Monoclinic Zn2HfTiN4 from first principles

This crystal was modelled from Mg2HfTiN4 (P2/m) by replacing Mg by Zn.

Method
The geometry is from HSE06 (our DFT code, 420 eV cutoff) under symmetry constraints. Single-point runs followed with RPA@r2SCAN (VASP). Values from r2SCAN (our DFT code) and the machine-learned potential PET-OMat-S follow a separate relaxation.

Computing times, on virtual CPUs of a shared AMD EPYC server
Method | k-points | One run
HSE06 (our DFT code) | 5×9×5 | 62 s on 2 CPUs
r2SCAN (our DFT code) | 5×9×5 | 38 s on 1 CPU
rSCAN (VASP) | 5×9×5 | not given
DD-RSH-CAM (our DFT code) | 3×5×3 | 46 s on 1 CPU
RPA@r2SCAN (VASP) | n/a | not given
PET-OMat-S | n/a | under 1 s on 1 CPU
One run is the wall time to compute the 8-atom cell from scratch, at fixed geometry with those k-points, plus any analysis of its bands, orbitals and charges, which differs between methods. One run of DD-RSH-CAM (our DFT code) leaves out the run for its permittivity. The RPA's time for a cell covers about twenty starts of its program, on the primitive cell and several k-meshes, which count as one run.

A machine-learned potential finds that this structure, once disturbed, distorts and gains at least 94 meV per atom. The RPA's numerical error is about 5 meV per atom in a crystal with a clear gap and 15 in one without, or at times three times that, so it doesn't resolve smaller differences.

Structure
{"space_group": "P2/m (No. 10)", "abc_angstrom": [5.306, 3.117, 5.394], "angles": [90, 110.06, 90], "sites": [["N", "2m", 0.7315, 0, 0.255], ["N", "2n", 0.2718, 0.5, 0.2655], ["Zn", "1a", 0, 0, 0], ["Zn", "1f", 0, 0.5, 0.5], ["Ti", "1g", 0.5, 0, 0.5], ["Hf", "1e", 0.5, 0.5, 0]]}

Hf has 6 N at 2.16 to 2.17 Å; Ti has 6 N at 2.09 to 2.11 Å; Zn has 6 N at 2.22 to 2.29 Å.

Properties
Property | Method and value
Band gap (eV) | HSE06 gives 1.84, r2SCAN gives 1.05
Formation energy (eV/atom) | HSE06 gives −0.889, r2SCAN gives −0.990, RPA@r2SCAN gives −0.919, PET-OMat-S gives −0.848
Volume per atom (Å³) | HSE06 gives 10.48, r2SCAN gives 10.49, PET-OMat-S gives 10.74
Harmonic-mean electron mass (m_e) | r2SCAN gives 0.739

In HSE06 the gap is indirect.

Stability
At 0 K, HSE06 finds it unstable, with imaginary vibration at the zone centre (down to 215i cm⁻¹).